Relaxed structures: WMoS2Se2

Biaxial strain was applied to WMoS2Se2 in the (001) plane. Positive strain is tensile. Indices refer to the conventional cell of the ordered crystal (Pm). The atoms and the rest of the lattice relaxed, so that the only stress is the imposed one.

WMoS2Se2 (Pm), relaxed in PBE+D3(BJ) (VASP):
{"group": "Pm", "cell": {"a": 5.56, "b": 3.214, "c": 12.516, "beta": 90.88}, "sites": [["Mo", "1a", 0.3321, 0, 0.7504], ["Mo", "1a", 0.662, 0, 0.2498], ["S", "1a", 0.3293, 0, 0.1252], ["S", "1a", 0.3362, 0, 0.374], ["S", "1a", 0.6705, 0, 0.8723], ["S", "1b", 0.1623, 0.5, 0.6282], ["Se", "1a", 0.6611, 0, 0.613], ["Se", "1b", 0.173, 0.5, 0.8885], ["Se", "1b", 0.8278, 0.5, 0.1139], ["Se", "1b", 0.8392, 0.5, 0.3849], ["W", "1b", 0.1715, 0.5, 0.2492], ["W", "1b", 0.8348, 0.5, 0.7505]]}

WMoS2Se2 (Pm), -0.5% biaxial strain in the (001) plane, relaxed in PBE+D3(BJ) (VASP):
{"group": "Pm", "cell": {"a": 5.532, "b": 3.198, "c": 12.54, "beta": 90.88}, "sites": [["Mo", "1a", 0.3322, 0, 0.7505], ["Mo", "1a", 0.6623, 0, 0.2498], ["S", "1a", 0.3294, 0, 0.125], ["S", "1a", 0.3363, 0, 0.3741], ["S", "1a", 0.6705, 0, 0.8726], ["S", "1b", 0.1624, 0.5, 0.628], ["Se", "1a", 0.661, 0, 0.6128], ["Se", "1b", 0.1731, 0.5, 0.8887], ["Se", "1b", 0.8277, 0.5, 0.1136], ["Se", "1b", 0.8391, 0.5, 0.3852], ["W", "1b", 0.1713, 0.5, 0.2492], ["W", "1b", 0.8348, 0.5, 0.7506]]}

WMoS2Se2 (Pm), -1% biaxial strain in the (001) plane, relaxed in PBE+D3(BJ) (VASP):
{"group": "Pm", "cell": {"a": 5.504, "b": 3.182, "c": 12.565, "beta": 90.88}, "sites": [["Mo", "1a", 0.3322, 0, 0.7505], ["Mo", "1a", 0.6626, 0, 0.2497], ["S", "1a", 0.3295, 0, 0.1248], ["S", "1a", 0.3364, 0, 0.3743], ["S", "1a", 0.6704, 0, 0.8728], ["S", "1b", 0.1624, 0.5, 0.6278], ["Se", "1a", 0.6608, 0, 0.6126], ["Se", "1b", 0.1732, 0.5, 0.889], ["Se", "1b", 0.8275, 0.5, 0.1133], ["Se", "1b", 0.8391, 0.5, 0.3855], ["W", "1b", 0.1711, 0.5, 0.2492], ["W", "1b", 0.8347, 0.5, 0.7506]]}

WMoS2Se2 (Pm), -1.5% biaxial strain in the (001) plane, relaxed in PBE+D3(BJ) (VASP):
{"group": "Pm", "cell": {"a": 5.477, "b": 3.166, "c": 12.588, "beta": 90.92}, "sites": [["Mo", "1a", 0.3323, 0, 0.7505], ["Mo", "1a", 0.6628, 0, 0.2497], ["S", "1a", 0.3293, 0, 0.1247], ["S", "1a", 0.3367, 0, 0.3744], ["S", "1a", 0.6707, 0, 0.8731], ["S", "1b", 0.1624, 0.5, 0.6276], ["Se", "1a", 0.6605, 0, 0.6124], ["Se", "1b", 0.1736, 0.5, 0.8892], ["Se", "1b", 0.827, 0.5, 0.1129], ["Se", "1b", 0.8392, 0.5, 0.3858], ["W", "1b", 0.1707, 0.5, 0.2492], ["W", "1b", 0.8348, 0.5, 0.7506]]}

WMoS2Se2 (Pm), -1.5% biaxial strain in the (001) plane, other dimensions held, relaxed in PBE+D3(BJ) (VASP):
{"group": "Pm", "cell": {"a": 5.477, "b": 3.166, "c": 12.516, "beta": 90.87}, "sites": [["Mo", "1a", 0.3322, 0, 0.7504], ["Mo", "1a", 0.6628, 0, 0.2498], ["S", "1a", 0.3296, 0, 0.124], ["S", "1a", 0.3364, 0, 0.3751], ["S", "1a", 0.6703, 0, 0.8738], ["S", "1b", 0.1626, 0.5, 0.6268], ["Se", "1a", 0.6608, 0, 0.6117], ["Se", "1b", 0.1733, 0.5, 0.8898], ["Se", "1b", 0.8273, 0.5, 0.1123], ["Se", "1b", 0.8391, 0.5, 0.3864], ["W", "1b", 0.1708, 0.5, 0.2492], ["W", "1b", 0.8348, 0.5, 0.7506]]}
